Relaxed structures: Ga3AlN2P2

One point defect at a time was put into Ga3AlN2P2: P-on-Al antisite; Al-on-Ga antisite (site 2 of 2). The perfect cell has 32 atoms. Its lattice was held, and the atoms relaxed.

Ga3AlN2P2 (Amm2), relaxed in r2SCAN+rVV10+SOC:
{"group": "Amm2", "cell": {"a": 3.499, "b": 7.044, "c": 9.853}, "sites": [["Al", "2b", 0.5, 0, 0.4698], ["Ga", "2b", 0.5, 0, 0.9817], ["Ga", "4d", 0, 0.2473, 0.7717], ["N", "2a", 0, 0, 0.3793], ["N", "2a", 0, 0, 0.877], ["P", "4e", 0.5, 0.2453, 0.6243]]}

A neutral P-on-Al antisite in Ga3AlN2P2 (Amm2), 32-atom cell, relaxed in r2SCAN:
32
Lattice="0 -7.0657 0 7.0107 3.5329 4.9362 -7.0107 3.5329 4.9362" pbc="T T T"
N 0.148 -3.533 1.187
N 0.001 0 1.199
Ga -0.001 -5.318 2.247
Ga -0.001 -1.748 2.247
P -1.762 -1.716 3.723
P -1.762 1.716 3.723
P 1.687 -1.649 3.805
P 1.687 1.648 3.805
Ga -5.29 3.533 5.058
Ga -1.764 3.533 5.083
Ga 5.248 3.533 5.099
Al -5.213 0 5.16
Al -1.932 0 5.213
Al 5.48 0 5.194
Ga 1.78 3.533 5.172
P 1.377 0 5.288
N -0.193 0 6.051
N -3.548 3.533 6.138
N -0.009 3.533 6.137
N 3.534 3.533 6.137
N -3.593 0 6.197
N 4 0 6.231
Ga 3.581 -1.676 7.104
Ga 3.581 1.676 7.104
Ga -3.55 -1.852 7.225
Ga -0.014 -1.826 7.184
Ga -0.014 1.825 7.184
Ga -3.55 1.852 7.225
P -1.751 1.794 8.615
P 1.796 1.781 8.558
P -1.751 5.272 8.615
P 1.796 5.284 8.558

A neutral P-on-Al antisite in Ga3AlN2P2 (Amm2), 32-atom cell, relaxed in PBEsol:
32
Lattice="0 -7.0451 0 7.0148 3.5225 4.9287 -7.0148 3.5225 4.9287" pbc="T T T"
N 0.148 -3.523 1.201
N 0.004 0 1.196
Ga 0.005 -5.307 2.248
Ga 0.005 -1.738 2.248
P -1.766 -1.709 3.71
P -1.766 1.709 3.71
P 1.697 -1.634 3.807
P 1.697 1.634 3.807
Ga -5.291 3.522 5.05
Ga -1.767 3.522 5.077
Ga 5.255 3.522 5.092
Al -5.218 0 5.159
Al -1.932 0 5.216
Al 5.485 0 5.193
Ga 1.777 3.522 5.161
P 1.41 0 5.307
N -0.185 0 6.048
N -3.549 3.522 6.123
N -0.012 3.522 6.121
N 3.535 3.522 6.125
N -3.598 0 6.197
N 3.959 0 6.189
Ga 3.577 -1.681 7.086
Ga 3.577 1.681 7.086
Ga -3.553 -1.844 7.21
Ga -0.015 -1.814 7.165
Ga -3.553 1.843 7.21
Ga -0.015 1.813 7.165
P 1.796 1.78 8.541
P 1.796 5.265 8.541
P -1.753 1.791 8.601
P -1.753 5.253 8.601

A neutral P-on-Al antisite in Ga3AlN2P2 (Amm2), 32-atom cell, relaxed in r2SCAN+rVV10+SOC:
32
Lattice="0 -7.0437 0 6.998 3.5219 4.9267 -6.998 3.5219 4.9267" pbc="T T T"
N 0.149 -3.522 1.189
N 0.002 0 1.198
Ga 0 -5.301 2.244
Ga 0 -1.743 2.244
P -1.76 -1.711 3.714
P -1.76 1.711 3.714
P 1.686 -1.642 3.8
P 1.686 1.642 3.8
Ga -5.28 3.522 5.049
Ga -1.762 3.522 5.076
Ga 5.24 3.522 5.091
Al -5.204 0 5.151
Al -1.93 0 5.205
Al 5.473 0 5.184
Ga 1.776 3.522 5.163
P 1.381 0 5.284
N -0.193 0 6.042
N -3.542 3.522 6.125
N -0.01 3.522 6.124
N 3.528 3.522 6.126
N -3.588 0 6.189
N 3.987 0 6.211
Ga 3.573 -1.673 7.087
Ga 3.573 1.673 7.087
Ga -3.544 -1.845 7.21
Ga -0.014 -1.816 7.167
Ga -3.544 1.844 7.21
Ga -0.014 1.816 7.167
P 1.792 1.776 8.539
P 1.792 5.268 8.539
P -1.748 1.788 8.597
P -1.748 5.256 8.597

A neutral Al-on-Ga antisite (site 2 of 2) in Ga3AlN2P2 (Amm2), 32-atom cell, relaxed in r2SCAN:
{"group": "Imm2", "cell": {"a": 7.066, "b": 14.021, "c": 9.872}, "sites": [["Al", "2a", 0, 0, 0.0258], ["Al", "2a", 0, 0, 0.53], ["Al", "2b", 0, 0.5, 0.5273], ["Al", "4d", 0, 0.2496, 0.5297], ["Ga", "2b", 0, 0.5, 0.0185], ["Ga", "4d", 0, 0.2494, 0.0178], ["Ga", "8e", 0.2471, 0.3754, 0.2289], ["Ga", "8e", 0.2484, 0.1248, 0.228], ["N", "4d", 0, 0.1222, 0.1208], ["N", "4d", 0, 0.1249, 0.6205], ["N", "4d", 0, 0.3746, 0.1231], ["N", "4d", 0, 0.375, 0.6198], ["P", "4c", 0.2455, 0, 0.376], ["P", "4c", 0.2497, 0.5, 0.3768], ["P", "8e", 0.2451, 0.2498, 0.3754]]}

A neutral Al-on-Ga antisite (site 2 of 2) in Ga3AlN2P2 (Amm2), 32-atom cell, relaxed in PBEsol:
{"group": "Imm2", "cell": {"a": 7.045, "b": 14.03, "c": 9.857}, "sites": [["Al", "2a", 0, 0, 0.0266], ["Al", "2a", 0, 0, 0.5311], ["Al", "2b", 0, 0.5, 0.5284], ["Al", "4d", 0, 0.2496, 0.5308], ["Ga", "2b", 0, 0.5, 0.0185], ["Ga", "4d", 0, 0.2495, 0.0179], ["Ga", "8e", 0.247, 0.3754, 0.2285], ["Ga", "8e", 0.2483, 0.1249, 0.2276], ["N", "4d", 0, 0.1227, 0.1206], ["N", "4d", 0, 0.1249, 0.6209], ["N", "4d", 0, 0.3747, 0.1227], ["N", "4d", 0, 0.3749, 0.6202], ["P", "4c", 0.245, 0, 0.3755], ["P", "4c", 0.2496, 0.5, 0.3766], ["P", "8e", 0.2446, 0.2499, 0.3751]]}

A neutral Al-on-Ga antisite (site 2 of 2) in Ga3AlN2P2 (Amm2), 32-atom cell, relaxed in r2SCAN+rVV10+SOC:
{"group": "Imm2", "cell": {"a": 7.044, "b": 13.996, "c": 9.853}, "sites": [["Al", "2a", 0, 0, 0.0261], ["Al", "2a", 0, 0, 0.5302], ["Al", "2b", 0, 0.5, 0.5276], ["Al", "4d", 0, 0.2496, 0.53], ["Ga", "2b", 0, 0.5, 0.0188], ["Ga", "4d", 0, 0.2494, 0.0181], ["Ga", "8e", 0.2472, 0.3754, 0.2287], ["Ga", "8e", 0.2485, 0.1248, 0.2279], ["N", "4d", 0, 0.1223, 0.1208], ["N", "4d", 0, 0.1249, 0.6206], ["N", "4d", 0, 0.3747, 0.1231], ["N", "4d", 0, 0.375, 0.6199], ["P", "4c", 0.2456, 0, 0.3759], ["P", "4c", 0.2497, 0.5, 0.3767], ["P", "8e", 0.2451, 0.2499, 0.3753]]}
